Relaxed structures: In3AlP2As2

In In3AlP2As2, every As atom was replaced by N or Sb. Each began in the structure of In3AlP2As2, and the atoms and the lattice relaxed within its symmetry.

In3AlP2As2 (Pmm2), relaxed in r2SCAN (our DFT code):
{"group": "Pmm2", "cell": {"a": 4.16, "b": 4.173, "c": 11.798}, "sites": [["Al", "1b", 0, 0.5, 0.367], ["As", "1a", 0, 0, 0.4802], ["As", "1d", 0.5, 0.5, 0.7492], ["In", "1b", 0, 0.5, 0.8834], ["In", "1c", 0.5, 0, 0.1346], ["In", "1c", 0.5, 0, 0.6156], ["P", "1a", 0, 0, 0.0088], ["P", "1d", 0.5, 0.5, 0.2614]]}

In3AlP2As2 (Pmm2), relaxed in PBEsol (our DFT code):
{"group": "Pmm2", "cell": {"a": 4.149, "b": 4.162, "c": 11.734}, "sites": [["Al", "1b", 0, 0.5, 0.3665], ["As", "1a", 0, 0, 0.4803], ["As", "1d", 0.5, 0.5, 0.7495], ["In", "1b", 0, 0.5, 0.8838], ["In", "1c", 0.5, 0, 0.1345], ["In", "1c", 0.5, 0, 0.6157], ["P", "1a", 0, 0, 0.0089], ["P", "1d", 0.5, 0.5, 0.2609]]}

In3AlP2As2 (Pmm2), relaxed in SOGGA (VASP):
{"group": "Pmm2", "cell": {"a": 4.138, "b": 4.151, "c": 11.692}, "sites": [["Al", "1b", 0, 0.5, 0.3662], ["As", "1a", 0, 0, 0.4802], ["As", "1d", 0.5, 0.5, 0.7496], ["In", "1b", 0, 0.5, 0.884], ["In", "1c", 0.5, 0, 0.1345], ["In", "1c", 0.5, 0, 0.6158], ["P", "1a", 0, 0, 0.009], ["P", "1d", 0.5, 0.5, 0.2607]]}

In3AlP2N2 (Pmm2), relaxed in r2SCAN (our DFT code):
{"group": "Pmm2", "cell": {"a": 3.73, "b": 3.843, "c": 10.409}, "sites": [["Al", "1c", 0.5, 0, 0.5764], ["In", "1b", 0, 0.5, 0.3914], ["In", "1b", 0, 0.5, 0.8624], ["In", "1c", 0.5, 0, 0.1718], ["N", "1a", 0, 0, 0.4978], ["N", "1d", 0.5, 0.5, 0.2816], ["P", "1a", 0, 0, 0.0142], ["P", "1d", 0.5, 0.5, 0.7044]]}

In3AlP2N2 (Pmm2), relaxed in PBEsol (our DFT code):
{"group": "Pmm2", "cell": {"a": 3.715, "b": 3.834, "c": 10.389}, "sites": [["Al", "1c", 0.5, 0, 0.5757], ["In", "1b", 0, 0.5, 0.3916], ["In", "1b", 0, 0.5, 0.8626], ["In", "1c", 0.5, 0, 0.1722], ["N", "1a", 0, 0, 0.4981], ["N", "1d", 0.5, 0.5, 0.2814], ["P", "1a", 0, 0, 0.0139], ["P", "1d", 0.5, 0.5, 0.7046]]}

In3AlP2N2 (Pmm2), relaxed in SOGGA (VASP):
{"group": "Pmm2", "cell": {"a": 3.71, "b": 3.832, "c": 10.317}, "sites": [["Al", "1c", 0.5, 0, 0.5748], ["In", "1b", 0, 0.5, 0.3921], ["In", "1b", 0, 0.5, 0.8625], ["In", "1c", 0.5, 0, 0.1728], ["N", "1a", 0, 0, 0.498], ["N", "1d", 0.5, 0.5, 0.2818], ["P", "1a", 0, 0, 0.014], ["P", "1d", 0.5, 0.5, 0.704]]}

In3AlP2Sb2 (Pmm2), relaxed in r2SCAN (our DFT code):
{"group": "Pmm2", "cell": {"a": 4.314, "b": 4.349, "c": 12.236}, "sites": [["Al", "1b", 0, 0.5, 0.3491], ["In", "1b", 0, 0.5, 0.9013], ["In", "1c", 0.5, 0, 0.1338], ["In", "1c", 0.5, 0, 0.6168], ["P", "1a", 0, 0, 0.0171], ["P", "1d", 0.5, 0.5, 0.2507], ["Sb", "1a", 0, 0, 0.4732], ["Sb", "1d", 0.5, 0.5, 0.758]]}

In3AlP2Sb2 (Pmm2), relaxed in PBEsol (our DFT code):
{"group": "Pmm2", "cell": {"a": 4.299, "b": 4.331, "c": 12.155}, "sites": [["Al", "1b", 0, 0.5, 0.3486], ["In", "1b", 0, 0.5, 0.9015], ["In", "1c", 0.5, 0, 0.1338], ["In", "1c", 0.5, 0, 0.6169], ["P", "1a", 0, 0, 0.0172], ["P", "1d", 0.5, 0.5, 0.2505], ["Sb", "1a", 0, 0, 0.4733], ["Sb", "1d", 0.5, 0.5, 0.7582]]}

In3AlP2Sb2 (Pmm2), relaxed in SOGGA (VASP):
{"group": "Pmm2", "cell": {"a": 4.287, "b": 4.319, "c": 12.103}, "sites": [["Al", "1b", 0, 0.5, 0.3479], ["In", "1b", 0, 0.5, 0.902], ["In", "1c", 0.5, 0, 0.1338], ["In", "1c", 0.5, 0, 0.617], ["P", "1a", 0, 0, 0.0174], ["P", "1d", 0.5, 0.5, 0.2501], ["Sb", "1a", 0, 0, 0.4733], ["Sb", "1d", 0.5, 0.5, 0.7585]]}

In3AlP2Sb2 (Pmm2), held on the lattice of In3AlP2As2, relaxed in r2SCAN (our DFT code):
{"group": "Pmm2", "cell": {"a": 4.16, "b": 4.173, "c": 11.798}, "sites": [["Al", "1b", 0, 0.5, 0.3475], ["In", "1b", 0, 0.5, 0.9021], ["In", "1c", 0.5, 0, 0.1343], ["In", "1c", 0.5, 0, 0.6161], ["P", "1a", 0, 0, 0.0178], ["P", "1d", 0.5, 0.5, 0.2517], ["Sb", "1a", 0, 0, 0.4722], ["Sb", "1d", 0.5, 0.5, 0.7583]]}

In3AlP2Sb2 (Pmm2), held on the lattice of In3AlP2As2, relaxed in PBEsol (our DFT code):
{"group": "Pmm2", "cell": {"a": 4.149, "b": 4.162, "c": 11.734}, "sites": [["Al", "1b", 0, 0.5, 0.3471], ["In", "1b", 0, 0.5, 0.9024], ["In", "1c", 0.5, 0, 0.1343], ["In", "1c", 0.5, 0, 0.6161], ["P", "1a", 0, 0, 0.0179], ["P", "1d", 0.5, 0.5, 0.2515], ["Sb", "1a", 0, 0, 0.4722], ["Sb", "1d", 0.5, 0.5, 0.7585]]}

In3AlP2Sb2 (Pmm2), held on the lattice of In3AlP2As2, relaxed in SOGGA (VASP):
{"group": "Pmm2", "cell": {"a": 4.138, "b": 4.151, "c": 11.692}, "sites": [["Al", "1b", 0, 0.5, 0.3462], ["In", "1b", 0, 0.5, 0.9029], ["In", "1c", 0.5, 0, 0.1343], ["In", "1c", 0.5, 0, 0.6163], ["P", "1a", 0, 0, 0.0181], ["P", "1d", 0.5, 0.5, 0.2512], ["Sb", "1a", 0, 0, 0.4722], ["Sb", "1d", 0.5, 0.5, 0.7588]]}
